Relaxed structures: Ga2BAs3

In Ga2BAs3, every Ga atom was replaced by Al or In. Each began in the structure of Ga2BAs3, and the atoms and the lattice relaxed within its symmetry.

Al2BAs3 (P3m1), held on the lattice of Ga2BAs3, relaxed in PBE (VASP):
{"group": "P3m1", "cell": {"a": 3.852, "c": 9.529}, "sites": [["Al", "1b", "1/3", "2/3", 0.9889], ["Al", "1c", "2/3", "1/3", 0.344], ["As", "1a", 0, 0, 0.4417], ["As", "1b", "1/3", "2/3", 0.7286], ["As", "1c", "2/3", "1/3", 0.0864], ["B", "1a", 0, 0, 0.6605]]}
